Relaxed structures: SnSTe

Sheets with different numbers of (0001) layers were taken from layered SnSTe, stacked as in the bulk. Indices refer to the conventional cell of the ordered crystal (P3m1). Each sheet stands free in vacuum, and its atoms and in-plane lattice relaxed.

SnSTe (P3m1), relaxed in PBE+D3(BJ) (GPAW):
{"group": "P3m1", "cell": {"a": 3.865, "c": 12.088}, "sites": [["S", "1a", 0, 0, 0.7673], ["S", "1b", "1/3", "2/3", 0.9828], ["Sn", "1a", 0, 0, 0.1002], ["Sn", "1c", "2/3", "1/3", 0.6504], ["Te", "1b", "1/3", "2/3", 0.4924], ["Te", "1c", "2/3", "1/3", 0.2568]]}

A sheet of SnSTe (P3m1), 1 layer, relaxed in PBE+D3(BJ) (GPAW):
3
Lattice="3.8331 0 0 -1.9166 3.3196 0 0 0 16.3224" pbc="T T F"
S 0 2.213 6.494
Sn 0 0 7.92
Te 1.917 1.107 9.828

A sheet of SnSTe (P3m1), 2 layers, relaxed in PBE+D3(BJ) (GPAW):
6
Lattice="3.8525 0 0 -1.9262 3.3363 0 0 0 22.5042" pbc="T T F"
S 0 2.224 6.476
Sn 0 0 7.9
Te 1.926 1.112 9.79
Te 0 2.224 12.697
Sn 1.926 1.112 14.61
S 0 0 16.032

A sheet of SnSTe (P3m1), 3 layers, relaxed in PBE+D3(BJ) (GPAW):
9
Lattice="3.8508 0 0 -1.9254 3.3349 0 0 0 28.4333" pbc="T T F"
S 0 2.223 6.448
Sn 0 0 7.87
Te 1.925 1.112 9.765
Te 0 2.223 12.67
Sn 1.925 1.112 14.58
S 0 0 15.999
S 0 2.223 18.668
Sn 0 0 20.091
Te 1.925 1.112 21.989

A sheet of SnSTe (P3m1), 4 layers, relaxed in PBE+D3(BJ) (GPAW):
12
Lattice="3.8557 0 0 -1.9278 3.3391 0 0 0 34.6151" pbc="T T F"
S 0 2.226 6.431
Sn 0 0 7.852
Te 1.928 1.113 9.746
Te 0 2.226 12.646
Sn 1.928 1.113 14.555
S 0 0 15.974
S 0 2.226 18.64
Sn 0 0 20.065
Te 1.928 1.113 21.955
Te 0 2.226 24.853
Sn 1.928 1.113 26.769
S 0 0 28.191
